Crystal record: In5Ga3Sb8 (I-4m2)

In5Ga3Sb8 was built from InSb (F-43m) by replacing 37.5% of the In by Ga in an ordered pattern.

Structure relaxed by r2SCAN in a DFT program. Relaxed separately: the hybrid HSE06.

Computing times, on virtual CPUs of a shared AMD EPYC server
Method | k-points | One run
r2SCAN | 3×3×3 | 69 s on 2 CPUs
HSE06 | 2×2×2 | 59 s on 2 CPUs
One run is the wall time to compute the 16-atom cell from scratch, at fixed geometry with those k-points, plus any analysis of its bands, orbitals and charges, which differs between methods. Semilocal runs correct the energies, forces and stresses of HSE06 for a coarse k-mesh, and a single run's time leaves them out.

Spin-orbit coupling is left out of the properties listed below, though the crystal holds Sb. For the thermal conductivity, force constants were fitted to randomly displaced supercells, with k-meshes of their own, for the phonons' Boltzmann equation with three-phonon, four-phonon and isotope scattering. The crystal is perfect, ordered and at its 0 K volume, and conduction and scattering by electrons are left out. With r2SCAN or PBEsol, half of about 90 measured crystals came within a fifth and nine in ten within a factor of 2, not counting the softest and most anharmonic, for which no value is given. Where a gap was too narrow for Born charges, long-range dipole forces are left out, which in tests changed a value by up to about 10%. A random alloy can conduct several times less than an ordered one, and tens of times less if its masses differ widely. A learned potential lacks long-range dipole forces, and is typically 10 to 25% from DFT. The HSE06 k-mesh is coarse, which can put its gap about 0.1 eV off.

data_In5Ga3Sb8
_symmetry_space_group_name_H-M 'I-4m2'
_symmetry_Int_Tables_number 119
_cell_length_a 9.043
_cell_length_b 9.043
_cell_length_c 12.847
_cell_angle_alpha 90
_cell_angle_beta 90
_cell_angle_gamma 90
loop_
_atom_site_label
_atom_site_fract_x
_atom_site_fract_y
_atom_site_fract_z
Ga1 0 0 0.2506
Ga2 0 0.5 0.25
In1 0.2504 0.2504 0
In2 0.5 0 0.25
Sb1 0.2406 0 0.1296
Sb2 0 0.2501 0.3665

At 0 K, r2SCAN finds no imaginary vibration at the zone centre. Its r2SCAN energy of mixing from InSb and GaSb in the F-43m structure is +18 meV/atom.

Property | r2SCAN | HSE06
Band gap (eV) | 0.00 | 0.32
Formation energy (eV/atom) | −0.212 | −0.221
Volume per atom (Å³) | 32.83 | 32.53
Mean lattice thermal conductivity at 300 K (W/(m K)) | 11.4 | n/a

It has no band gap in r2SCAN. The machine-learned potential PET-OMat-S disagrees on the mean lattice thermal conductivity at 300 K, giving 7.6 W/(m K). PBEsol in a DFT program disagrees on the formation energy, giving −0.065 eV/atom.